Triclinic NaLiCrO3 from first principles

The starting structure is that of Li2RhO3 (C2/m), with Rh replaced by Cr, and the Li on one of its sites replaced by Na.

Method
VASP relaxed the atoms and the lattice in PBE+U, with PBE PAW potentials (Li_sv, O, Na_pv, Cr_pv), a 520 eV cutoff, Gaussian smearing of 0.05 eV, U = 3.7 eV on Cr d and 5×5×5 k-points along the computed cell's own vectors. r2SCAN was run once at that geometry, with no U, from the same starting spins. Its potential for Cr has the 3p shell in the core. The spins are collinear and spin–orbit coupling is left out, so no moment has an orbital part. An atom's moment is the part within a sphere round it, so the atoms' moments needn't add up to the cell's. In a test, such moments on V to Ni lay typically 0.2 to 0.4 μB from measured ordered moments. In a test, a search of spin orders like the one below ended with antiparallel spins for three in four known antiferromagnets, and with parallel ones for seven in eight ferromagnets.

Computing times, on virtual CPUs of a shared Intel Xeon server
Method | k-points | Work | Runs | Total CPU time
PBE+U (VASP) | 5×5×5 | 1 cell of 12 atoms, relaxed | 21 | 6.4 h
r2SCAN (VASP) | 5×5×5 | 1 cell of 12 atoms, fixed geometry | 1 | 24 min
A total includes any relaxation, mostly from another method's geometry, and further runs for band edges, spin states, other properties or references, whose cells and meshes can differ.

The PBE+U formation energy is against the pure elements, each relaxed by the same method but with no U on Cr. It includes the fitted corrections of Wang et al. (2021) that the Materials Project uses: −0.687 eV for each O and −1.999 eV for each Cr. In a test on known compounds, such values lay typically 0.05 eV per atom from measured enthalpies, and over 0.18 in one case of ten. It doesn't show whether the crystal is stable against other compounds.

Results
Net spin moment of the 12-atom cell: PBE+U gives 4.00 μB, r2SCAN gives 4.00 μB
Formation energy: PBE+U gives −2.118 eV/atom
Volume: PBE+U gives 9.95 Å³ per atom

In PBE+U the state given has parallel spins, and a gap at the computed k-points. Its spins started with sizes of 4 μB on Cr. The crystal was first relaxed from a start with parallel spins, and two other patterns of signs were then tried at that geometry. The first state was taken further. The nearest other had antiparallel spins that cancel, and lay within 1 meV per atom of Cr of it, above or below. So small a difference leaves the true order open. While the symmetry was kept, the lowest of these states had partly filled d levels and no gap. So it was relaxed again with no symmetry, which lets the d orbitals fill otherwise. That lowered it by 34 meV per atom, and gave the structure and values here. The orders weren't compared again. Any distortions of under 0.02 Å were then averaged out. The crystal started in the space group C2/m and ended in P1. That change may belong to this one state at 0 K, and need not be seen in a sample.

Structure
The crystal is triclinic (P1). Its 12-atom cell in JSON:
{"lattice_angstrom": [[2.6262, -4.4822, 0.0658], [2.5389, 4.431, 0.0312], [-1.6551, -0.0037, 5.1568]], "species": ["Li", "Li", "O", "O", "O", "O", "O", "O", "Na", "Na", "Cr", "Cr"], "fractional": [[0.5311, 0.5367, 0.0349], [0.0028, 0.0007, 0.4965], [0.9174, 0.5705, 0.2913], [0.0703, 0.4206, 0.6954], [0.6875, 0.6747, 0.7155], [0.5837, 0.9311, 0.2954], [0.4126, 0.0523, 0.688], [0.3029, 0.3111, 0.278], [0.165, 0.8461, 0.9983], [0.8388, 0.1567, 0.9884], [0.3236, 0.6523, 0.4991], [0.6679, 0.3364, 0.4928]]}

Spin moments in μB, in the same order of atoms:
PBE+U: 0.00 0.00 −0.07 −0.07 −0.06 −0.03 −0.03 −0.05 0.00 0.00 2.14 2.14
r2SCAN: 0.00 0.00 −0.06 −0.06 −0.06 −0.01 −0.01 −0.04 0.00 0.00 2.09 2.10